Relaxed structures: MgO

One point defect at a time was put into strained MgO: O vacancy; Mg vacancy; O interstitial. The perfect cell has 32 atoms. Its lattice was held, and the atoms relaxed.

MgO (R-3m), under -2.4% of biaxial strain in the (111) plane, relaxed in PBE (VASP):
{"group": "R-3m", "cell": {"a": 2.931, "c": 7.414}, "sites": [["Mg", "3a", 0, 0, 0], ["O", "3b", 0, 0, 0.5]]}

A neutral O vacancy in MgO (R-3m), under -2.4% of biaxial strain in the (111) plane, 32-atom cell, relaxed in PBE (VASP):
{"group": "R-3m", "cell": {"a": 11.724, "c": 7.414}, "sites": [["Mg", "3a", 0, 0, 0], ["Mg", "9e", 0, 0.5, 0], ["Mg", "18f", 0, 0.25, 0], ["Mg", "18h", 0.0834, 0.1668, 0.6672], ["O", "9d", 0, 0.5, 0.5], ["O", "18g", 0, 0.2502, 0.5], ["O", "18h", 0.0836, 0.1671, 0.1658]]}

A neutral Mg vacancy in MgO (R-3m), under -2.4% of biaxial strain in the (111) plane, 32-atom cell, spin-polarized, relaxed in PBE (VASP):
{"group": "R-3m", "cell": {"a": 11.724, "c": 7.414}, "sites": [["Mg", "9e", 0, 0.5, 0], ["Mg", "18f", 0, 0.2443, 0], ["Mg", "18h", 0.0822, 0.1644, 0.6718], ["O", "3b", 0, 0, 0.5], ["O", "9d", 0, 0.5, 0.5], ["O", "18g", 0, 0.2504, 0.5], ["O", "18h", 0.0867, 0.1734, 0.1745]]}

A neutral O interstitial in MgO (R-3m), under -2.4% of biaxial strain in the (111) plane, 32-atom cell, relaxed in PBE (VASP):
{"group": "R-3m", "cell": {"a": 11.724, "c": 7.414}, "sites": [["Mg", "3a", 0, 0, 0], ["Mg", "9e", 0, 0.5, 0], ["Mg", "18f", 0, 0.2505, 0], ["Mg", "18h", 0.0884, 0.1767, 0.6787], ["O", "6c", 0, 0, 0.4042], ["O", "9d", 0, 0.5, 0.5], ["O", "18g", 0, 0.2487, 0.5], ["O", "18h", 0.0862, 0.1724, 0.1576]]}
